Relaxed structures: NiRh2S4

In NiRh2S4, one Ni atom in 4 was replaced by Co or Bi. All runs used one cell of 28 atoms, in which the atoms and the lattice relaxed.

NiRh2S4 (I41/amd), relaxed in PBEsol:
{"group": "I4_1/amd", "origin": 2, "cell": {"a": 6.768, "c": 9.591}, "sites": [["Ni", "4a", 0, 0.25, 0.875], ["Rh", "8d", 0, 0, 0.5], ["S", "16h", 0, 0.0092, 0.2552]]}

Co substituting for Ni in NiRh2S4 (I41/amd), 1 in 4, relaxed in PBEsol:
{"group": "P-4m2", "cell": {"a": 6.755, "c": 9.579}, "sites": [["Co", "1c", 0.5, 0.5, 0.5], ["Ni", "1a", 0, 0, 0], ["Ni", "2g", 0, 0.5, 0.7505], ["Rh", "4j", 0, 0.2529, 0.3744], ["Rh", "4k", 0.2493, 0.5, 0.1261], ["S", "4j", 0, 0.24, 0.6197], ["S", "4j", 0, 0.259, 0.1301], ["S", "4k", 0.247, 0.5, 0.3723], ["S", "4k", 0.2593, 0.5, 0.8806]]}

Co substituting for Ni in NiRh2S4 (I41/amd), 1 in 4, relaxed in r2SCAN:
{"group": "P-4m2", "cell": {"a": 6.817, "c": 9.672}, "sites": [["Co", "1c", 0.5, 0.5, 0.5], ["Ni", "1a", 0, 0, 0], ["Ni", "2g", 0, 0.5, 0.7506], ["Rh", "4j", 0, 0.2502, 0.3752], ["Rh", "4k", 0.2502, 0.5, 0.1253], ["S", "4j", 0, 0.2403, 0.6199], ["S", "4j", 0, 0.2595, 0.1308], ["S", "4k", 0.2454, 0.5, 0.3717], ["S", "4k", 0.2592, 0.5, 0.8809]]}

Co substituting for Ni in NiRh2S4 (I41/amd), 1 in 4, relaxed in HSE06:
{"group": "P-4m2", "cell": {"a": 6.756, "c": 9.761}, "sites": [["Co", "1c", 0.5, 0.5, 0.5], ["Ni", "1a", 0, 0, 0], ["Ni", "2g", 0, 0.5, 0.751], ["Rh", "4j", 0, 0.2492, 0.375], ["Rh", "4k", 0.2518, 0.5, 0.1228], ["S", "4j", 0, 0.2377, 0.6169], ["S", "4j", 0, 0.2583, 0.1345], ["S", "4k", 0.2493, 0.5, 0.3622], ["S", "4k", 0.2579, 0.5, 0.8822]]}

Bi substituting for Ni in NiRh2S4 (I41/amd), 1 in 4, relaxed in PBEsol:
{"group": "P-4m2", "cell": {"a": 6.897, "c": 9.863}, "sites": [["Bi", "1c", 0.5, 0.5, 0.5], ["Ni", "1a", 0, 0, 0], ["Ni", "2g", 0, 0.5, 0.7453], ["Rh", "4j", 0, 0.2416, 0.3669], ["Rh", "4k", 0.2511, 0.5, 0.1089], ["S", "4j", 0, 0.2389, 0.6119], ["S", "4j", 0, 0.2594, 0.1221], ["S", "4k", 0.2053, 0.5, 0.3375], ["S", "4k", 0.2583, 0.5, 0.8727]]}

Bi substituting for Ni in NiRh2S4 (I41/amd), 1 in 4, relaxed in r2SCAN:
{"group": "P-4m2", "cell": {"a": 6.972, "c": 9.933}, "sites": [["Bi", "1c", 0.5, 0.5, 0.5], ["Ni", "1a", 0, 0, 0], ["Ni", "2g", 0, 0.5, 0.7479], ["Rh", "4j", 0, 0.2415, 0.3676], ["Rh", "4k", 0.248, 0.5, 0.1114], ["S", "4j", 0, 0.2389, 0.6136], ["S", "4j", 0, 0.2593, 0.1221], ["S", "4k", 0.2055, 0.5, 0.3405], ["S", "4k", 0.2607, 0.5, 0.875]]}

Bi substituting for Ni in NiRh2S4 (I41/amd), 1 in 4, relaxed in HSE06:
{"group": "P-4m2", "cell": {"a": 7.025, "c": 9.791}, "sites": [["Bi", "1c", 0.5, 0.5, 0.5], ["Ni", "1a", 0, 0, 0], ["Ni", "2g", 0, 0.5, 0.7476], ["Rh", "4j", 0, 0.2405, 0.3673], ["Rh", "4k", 0.2456, 0.5, 0.1118], ["S", "4j", 0, 0.2334, 0.6102], ["S", "4j", 0, 0.2718, 0.115], ["S", "4k", 0.201, 0.5, 0.3436], ["S", "4k", 0.2667, 0.5, 0.875]]}
